Relaxed structures: Ca2PbO4

Films of Ca2PbO4 with (010) faces were cut to different thicknesses. Each has the bulk's composition, and bare surfaces. The in-plane lattice was held at the bulk's, and all atoms relaxed.

The (010) surface of Ca2PbO4 (Pbam), 4.9 Å film, relaxed in r2SCAN (VASP):
7
Lattice="3.3978 0 0 0 5.8531 0 0 0 16.9434" pbc="T T F"
O 0 4.76 6.646
Ca 1.699 3.445 6.87
O 1.699 1.42 7.92
Pb 0 0 8.472
O 1.699 4.433 9.023
Ca 1.699 2.408 10.073
O 0 1.093 10.298

The (010) surface of Ca2PbO4 (Pbam), 4.9 Å film, relaxed in PBEsol (VASP):
7
Lattice="3.3822 0 0 0 5.8242 0 0 0 16.9434" pbc="T T F"
O 0 4.728 6.642
Ca 1.691 3.433 6.879
O 1.691 1.42 7.921
Pb 0 0 8.472
O 1.691 4.405 9.022
Ca 1.691 2.391 10.065
O 0 1.097 10.301

The (010) surface of Ca2PbO4 (Pbam), 9.7 Å film, relaxed in r2SCAN (VASP):
14
Lattice="3.3978 0 0 0 5.8531 0 0 0 21.8183" pbc="T T F"
O 0 4.765 6.598
Ca 1.699 3.459 6.94
O 1.699 1.456 7.982
Pb 0 0.034 8.389
O 1.699 4.504 9.041
Ca 1.699 2.5 10.334
O 0 0.842 10.36
O 0 3.768 11.459
Ca 1.699 5.426 11.484
O 1.699 1.577 12.777
Pb 0 2.961 13.43
O 1.699 4.382 13.836
Ca 1.699 0.532 14.878
O 0 1.838 15.22

The (010) surface of Ca2PbO4 (Pbam), 9.7 Å film, relaxed in PBEsol (VASP):
14
Lattice="3.3822 0 0 0 5.8242 0 0 0 21.8183" pbc="T T F"
O 0 4.732 6.605
Ca 1.691 3.448 6.961
O 1.691 1.458 7.997
Pb 0 0.035 8.398
O 1.691 4.474 9.051
Ca 1.691 2.485 10.337
O 0 0.84 10.377
O 0 3.753 11.441
Ca 1.691 5.397 11.481
O 1.691 1.562 12.767
Pb 0 2.947 13.42
O 1.691 4.37 13.822
Ca 1.691 0.536 14.858
O 0 1.82 15.214

The (010) surface of Ca2PbO4 (Pbam), 14.6 Å film, relaxed in r2SCAN (VASP):
21
Lattice="3.3978 0 0 0 5.8531 0 0 0 26.6931" pbc="T T F"
O 0 4.777 6.587
Ca 1.699 3.468 6.914
O 1.699 1.468 7.982
Pb 0 0.034 8.391
O 1.699 4.511 9.015
Ca 1.699 2.505 10.281
O 0 0.841 10.368
O 0 3.763 11.399
Ca 1.699 5.434 11.529
O 1.699 1.535 12.841
Pb 0 2.927 13.347
O 1.699 4.318 13.852
Ca 1.699 0.419 15.164
O 0 2.09 15.295
O 0 5.012 16.325
Ca 1.699 3.349 16.412
O 1.699 1.342 17.678
Pb 0 5.819 18.303
O 1.699 4.385 18.711
Ca 1.699 2.385 19.779
O 0 1.076 20.106

The (010) surface of Ca2PbO4 (Pbam), 14.6 Å film, relaxed in PBEsol (VASP):
21
Lattice="3.3822 0 0 0 5.8242 0 0 0 26.6931" pbc="T T F"
O 0 4.749 6.6
Ca 1.691 3.462 6.941
O 1.691 1.474 8.003
Pb 0 0.039 8.407
O 1.691 4.484 9.032
Ca 1.691 2.494 10.291
O 0 0.843 10.393
O 0 3.75 11.392
Ca 1.691 5.409 11.535
O 1.691 1.517 12.846
Pb 0 2.912 13.347
O 1.691 4.307 13.847
Ca 1.691 0.415 15.158
O 0 2.074 15.302
O 0 4.981 16.3
Ca 1.691 3.33 16.403
O 1.691 1.34 17.662
Pb 0 5.785 18.286
O 1.691 4.35 18.69
Ca 1.691 2.362 19.753
O 0 1.075 20.093
